Relaxed structures from a DFT study of interstitial B in SiC (F-43m)

They can include metastable forms, forms that only their symmetry keeps from distorting, and reference structures, such as a clean host or a free molecule. Many lattices were held, and may come from another functional.

A supercell with the defect (1 B, 32 C and 32 Si atoms, charge +3), relaxed in r2SCAN:
65
Lattice="0 8.7081 0 -8.7081 0 0 0 0 8.7081" pbc="T T T"
B -6.531 0 0
Si -4.232 0 0
Si -0.122 0 0
Si -2.177 2.187 0
Si -6.531 2.299 0
Si -4.344 4.354 0
Si -0.011 4.354 0
Si -6.531 6.409 0
Si -2.177 6.521 0
C -7.541 1.01 1.01
C -5.522 7.698 1.01
C -3.253 1.098 1.098
C -5.433 3.279 1.098
C -1.08 3.256 1.083
C -7.63 5.429 1.098
C -3.275 5.452 1.083
C -1.102 7.61 1.098
Si -2.177 0 2.188
Si -4.348 2.183 2.184
Si -0.014 2.19 2.19
Si -6.531 4.354 2.188
Si -2.177 4.354 2.186
Si -4.341 6.518 2.191
Si -0.007 6.524 2.184
Si -6.531 0 2.299
C -5.433 1.098 3.279
C -1.08 1.082 3.257
C -7.614 3.256 3.257
C -3.266 3.265 3.265
C -1.088 5.443 3.265
C -5.449 5.452 3.257
C -7.63 7.61 3.279
C -3.275 7.626 3.257
Si -4.344 0 4.354
Si -0.011 0 4.354
Si -6.531 2.187 4.354
Si -2.177 2.186 4.354
Si -4.345 4.354 4.354
Si -0.009 4.354 4.354
Si -6.531 6.521 4.354
Si -2.177 6.522 4.354
C -7.63 1.098 5.429
C -1.088 3.265 5.443
C -3.266 5.443 5.443
C -5.433 7.61 5.429
C -3.275 1.082 5.452
C -5.449 3.256 5.452
C -7.614 5.452 5.452
C -1.08 7.626 5.452
Si -6.531 0 6.409
Si -2.177 0 6.521
Si -4.341 2.19 6.518
Si -0.007 2.183 6.525
Si -6.531 4.354 6.521
Si -2.177 4.354 6.522
Si -4.348 6.524 6.525
Si -0.014 6.518 6.518
C -1.102 1.098 7.61
C -7.63 3.279 7.61
C -3.275 3.256 7.626
C -5.433 5.429 7.61
C -1.08 5.452 7.626
C -3.253 7.61 7.61
C -5.522 1.01 7.699
C -7.541 7.698 7.699

A supercell with the defect (1 B, 108 C and 108 Si atoms, charge +3), relaxed in r2SCAN:
217
Lattice="0 13.0622 0 -13.0622 0 0 0 0 13.0622" pbc="T T T"
B -10.886 -0.001 0.001
Si -8.58 0.001 -0.001
Si -4.354 0 0
Si -0.128 0 0
Si -6.51 2.187 -0.001
Si -2.197 2.186 0.001
Si -10.884 2.305 -0.001
Si -8.698 4.375 -0.001
Si -4.354 4.358 0
Si -0.009 4.374 0.001
Si -10.885 6.531 0
Si -6.527 6.531 0
Si -2.181 6.531 0
Si -8.699 8.688 0.001
Si -4.354 8.704 0
Si -0.009 8.688 0
Si -10.885 10.757 0
Si -6.511 10.876 0.001
Si -2.198 10.876 0
C -11.892 1.007 1.007
C -9.878 12.056 1.007
C -7.604 1.099 1.098
C -3.267 1.089 1.089
C -9.786 3.281 1.098
C -5.441 3.268 1.09
C -1.074 3.251 1.08
C -11.974 5.444 1.089
C -7.617 5.445 1.09
C -3.263 5.439 1.088
C -9.796 7.618 1.089
C -5.446 7.623 1.088
C -1.092 7.617 1.09
C -11.984 9.781 1.099
C -7.634 9.811 1.08
C -3.268 9.794 1.09
C -5.441 11.973 1.089
C -1.104 11.963 1.099
Si -6.511 -0.001 2.186
Si -2.198 0.001 2.187
Si -8.697 2.188 2.188
Si -4.355 2.181 2.18
Si -0.018 2.195 2.195
Si -10.886 4.374 2.186
Si -6.527 4.358 2.18
Si -2.178 4.356 2.183
Si -8.705 6.53 2.18
Si -4.354 6.531 2.18
Si -0.003 6.532 2.181
Si -10.885 8.688 2.187
Si -6.529 8.707 2.183
Si -2.181 8.704 2.18
Si -8.69 10.867 2.195
Si -4.353 10.882 2.181
Si -0.011 10.874 2.188
Si -10.885 0 2.306
C -9.787 1.099 3.281
C -5.441 1.09 3.268
C -1.075 1.079 3.252
C -11.965 3.251 3.252
C -7.619 3.267 3.267
C -3.263 3.264 3.264
C -9.795 5.444 3.268
C -5.442 5.443 3.266
C -1.087 5.44 3.264
C -11.975 7.617 3.269
C -7.621 7.622 3.264
C -3.266 7.619 3.266
C -9.806 9.81 3.252
C -5.445 9.798 3.264
C -1.09 9.795 3.267
C -11.984 11.963 3.282
C -7.634 11.983 3.252
C -3.268 11.972 3.269
Si -8.699 -0.001 4.374
Si -4.354 0 4.358
Si -0.009 0.001 4.375
Si -10.886 2.186 4.374
Si -6.527 2.18 4.358
Si -2.179 2.183 4.356
Si -8.705 4.358 4.358
Si -4.354 4.357 4.356
Si -0.006 4.356 4.356
Si -10.885 6.531 4.358
Si -6.528 6.531 4.356
Si -2.179 6.531 4.356
Si -8.702 8.707 4.356
Si -4.354 8.706 4.356
Si -0.003 8.704 4.359
Si -10.885 10.876 4.375
Si -6.529 10.88 4.356
Si -2.181 10.882 4.359
C -11.974 1.089 5.445
C -7.617 1.09 5.445
C -3.263 1.087 5.44
C -9.795 3.268 5.445
C -5.442 3.266 5.443
C -1.087 3.264 5.441
C -11.973 5.439 5.44
C -7.619 5.443 5.443
C -3.265 5.442 5.443
C -9.798 7.623 5.44
C -5.443 7.62 5.443
C -1.089 7.619 5.443
C -11.975 9.794 5.445
C -7.621 9.798 5.441
C -3.266 9.796 5.443
C -9.796 11.973 5.445
C -5.446 11.975 5.44
C -1.092 11.972 5.445
Si -10.885 0 6.531
Si -6.527 0 6.531
Si -2.181 0 6.531
Si -8.704 2.181 6.53
Si -4.354 2.181 6.531
Si -0.003 2.181 6.532
Si -10.885 4.358 6.531
Si -6.528 4.357 6.531
Si -2.179 4.357 6.531
Si -8.705 6.531 6.531
Si -4.354 6.531 6.531
Si -0.003 6.531 6.531
Si -10.885 8.704 6.531
Si -6.528 8.706 6.531
Si -2.179 8.706 6.531
Si -8.705 10.882 6.532
Si -4.354 10.882 6.531
Si -0.003 10.882 6.531
C -9.796 1.089 7.618
C -5.445 1.087 7.623
C -1.091 1.09 7.618
C -11.975 3.268 7.618
C -7.621 3.264 7.622
C -3.266 3.266 7.619
C -9.798 5.44 7.623
C -5.443 5.442 7.62
C -1.089 5.443 7.62
C -11.973 7.623 7.623
C -7.619 7.62 7.619
C -3.265 7.62 7.62
C -9.795 9.794 7.618
C -5.442 9.796 7.62
C -1.087 9.798 7.622
C -11.974 11.973 7.618
C -7.617 11.972 7.618
C -3.263 11.975 7.623
Si -8.698 0.001 8.688
Si -4.354 0 8.704
Si -0.009 -0.001 8.688
Si -10.884 2.187 8.688
Si -6.529 2.184 8.706
Si -2.181 2.18 8.704
Si -8.702 4.356 8.706
Si -4.354 4.357 8.705
Si -0.002 4.358 8.704
Si -10.885 6.531 8.704
Si -6.528 6.531 8.705
Si -2.179 6.531 8.706
Si -8.705 8.704 8.704
Si -4.354 8.706 8.706
Si -0.006 8.707 8.707
Si -10.886 10.876 8.688
Si -6.527 10.883 8.704
Si -2.178 10.88 8.707
C -11.984 1.099 9.781
C -7.633 1.08 9.81
C -3.267 1.09 9.794
C -9.806 3.252 9.81
C -5.445 3.264 9.798
C -1.089 3.267 9.796
C -11.975 5.445 9.794
C -7.621 5.441 9.798
C -3.266 5.443 9.797
C -9.795 7.618 9.794
C -5.442 7.62 9.797
C -1.087 7.622 9.799
C -11.965 9.811 9.811
C -7.619 9.796 9.796
C -3.263 9.798 9.799
C -9.786 11.964 9.781
C -5.441 11.972 9.794
C -1.074 11.983 9.811
Si -10.884 0.001 10.757
Si -6.51 0.001 10.876
Si -2.197 -0.001 10.876
Si -8.689 2.196 10.866
Si -4.353 2.181 10.882
Si -0.01 2.188 10.874
Si -10.884 4.375 10.876
Si -6.529 4.356 10.879
Si -2.181 4.358 10.882
Si -8.704 6.532 10.882
Si -4.354 6.531 10.882
Si -0.003 6.53 10.882
Si -10.886 8.688 10.876
Si -6.527 8.704 10.882
Si -2.179 8.707 10.879
Si -8.697 10.875 10.874
Si -4.355 10.882 10.882
Si -0.018 10.867 10.868
C -5.441 1.089 11.973
C -1.104 1.099 11.964
C -11.984 3.281 11.964
C -7.633 3.252 11.983
C -3.267 3.268 11.973
C -9.796 5.445 11.973
C -5.445 5.44 11.975
C -1.091 5.444 11.973
C -11.974 7.618 11.974
C -7.617 7.618 11.973
C -3.263 7.623 11.975
C -9.787 9.781 11.964
C -5.441 9.794 11.973
C -1.075 9.81 11.984
C -7.604 11.964 11.964
C -3.267 11.973 11.974
C -9.878 1.007 12.056
C -11.892 12.056 12.056

A supercell with the defect (1 B, 32 C and 32 Si atoms, charge +3), relaxed in HSE06 with r2SCAN's correction to the forces for the k-mesh:
65
Lattice="0 8.6873 0 -8.6873 0 0 0 0 8.6873" pbc="T T T"
B -6.516 0 0.001
Si -4.219 0.001 -0.001
Si -0.122 0.001 -0.001
Si -2.171 2.184 -0.001
Si -6.514 2.297 -0.001
Si -4.332 4.345 -0.001
Si -0.01 4.345 -0.001
Si -6.514 6.393 -0.001
Si -2.171 6.506 -0.001
C -7.522 1.005 1.007
C -5.51 7.681 1.007
C -3.245 1.096 1.098
C -1.077 3.247 1.081
C -5.42 3.271 1.098
C -7.612 5.415 1.097
C -3.268 5.439 1.081
C -1.1 7.59 1.097
Si -2.171 0.001 2.182
Si -4.336 2.18 2.178
Si -0.009 2.183 2.182
Si -6.514 4.345 2.182
Si -2.171 4.345 2.18
Si -4.332 6.506 2.182
Si -0.006 6.51 2.178
Si -6.514 0.001 2.295
C -1.077 1.079 3.249
C -7.596 3.247 3.249
C -5.436 5.439 3.249
C -3.268 7.607 3.249
C -5.42 1.096 3.273
C -3.259 3.257 3.259
C -1.086 5.429 3.259
C -7.612 7.59 3.273
Si -4.332 0.001 4.343
Si -0.01 0.001 4.343
Si -6.514 2.184 4.343
Si -2.171 2.182 4.343
Si -4.334 4.345 4.343
Si -0.008 4.345 4.343
Si -6.514 6.506 4.343
Si -2.171 6.508 4.343
C -7.613 1.096 5.417
C -3.268 1.079 5.441
C -5.436 3.247 5.441
C -1.086 3.257 5.431
C -7.596 5.439 5.44
C -3.259 5.429 5.431
C -5.42 7.59 5.417
C -1.077 7.607 5.44
Si -6.514 0.001 6.391
Si -2.171 0.001 6.504
Si -4.332 2.183 6.505
Si -0.006 2.18 6.508
Si -6.514 4.345 6.504
Si -2.171 4.345 6.506
Si -4.336 6.51 6.508
Si -0.009 6.506 6.504
C -1.1 1.096 7.592
C -3.268 3.247 7.609
C -7.613 3.271 7.592
C -5.42 5.415 7.592
C -1.077 5.439 7.608
C -3.245 7.59 7.592
C -5.51 1.005 7.683
C -7.522 7.681 7.683

A supercell with the defect (1 B, 32 C and 32 Si atoms, charge +3), relaxed in PBEsol with r2SCAN's correction to the forces for the k-mesh:
65
Lattice="0 8.7165 0 -8.7165 0 0 0 0 8.7165" pbc="T T T"
B -6.538 -0.001 0.001
Si -4.232 0.001 -0.001
Si -0.124 0.001 0
Si -2.178 2.192 -0.001
Si -6.536 2.306 -0.001
Si -0.01 4.359 -0.001
Si -6.536 6.413 0
Si -2.178 6.527 -0.001
C -7.547 1.009 1.01
C -5.529 7.707 1.01
C -3.254 1.1 1.102
C -5.437 3.283 1.102
C -1.081 3.258 1.085
C -7.639 5.432 1.102
C -3.279 5.457 1.085
C -1.105 7.615 1.102
Si -2.178 0.001 2.19
Si -4.35 2.188 2.186
Si -0.007 2.188 2.187
Si -6.536 4.359 2.19
Si -2.178 4.359 2.187
Si -4.349 6.53 2.187
Si -0.006 6.531 2.186
Si -6.536 0.001 2.304
C -5.437 1.1 3.285
C -1.081 1.083 3.26
C -7.622 3.258 3.26
C -3.269 3.268 3.27
C -1.09 5.447 3.27
C -5.454 5.457 3.26
C -7.639 7.614 3.285
C -3.279 7.632 3.26
Si -4.346 0.001 4.357
Si -0.01 0.001 4.358
Si -6.536 2.192 4.357
Si -2.178 2.189 4.358
Si -4.348 4.359 4.358
Si -0.008 4.359 4.358
Si -6.536 6.527 4.358
Si -2.178 6.529 4.358
C -7.639 1.1 5.434
C -1.09 3.268 5.449
C -3.269 5.447 5.449
C -5.437 7.615 5.434
C -3.279 1.083 5.459
C -5.454 3.258 5.459
C -7.622 5.457 5.459
C -1.081 7.632 5.459
Si -6.536 0.001 6.411
Si -2.178 0.001 6.525
Si -4.349 2.189 6.528
Si -0.006 2.188 6.529
Si -6.536 4.359 6.525
Si -2.178 4.359 6.528
Si -4.35 6.531 6.529
Si -0.007 6.53 6.528
C -1.105 1.1 7.617
C -7.639 3.283 7.617
C -3.279 3.258 7.634
C -5.437 5.432 7.617
C -1.081 5.457 7.634
C -3.254 7.615 7.617
C -5.529 1.008 7.709
C -7.547 7.707 7.708
Si -4.346 4.36 8.716
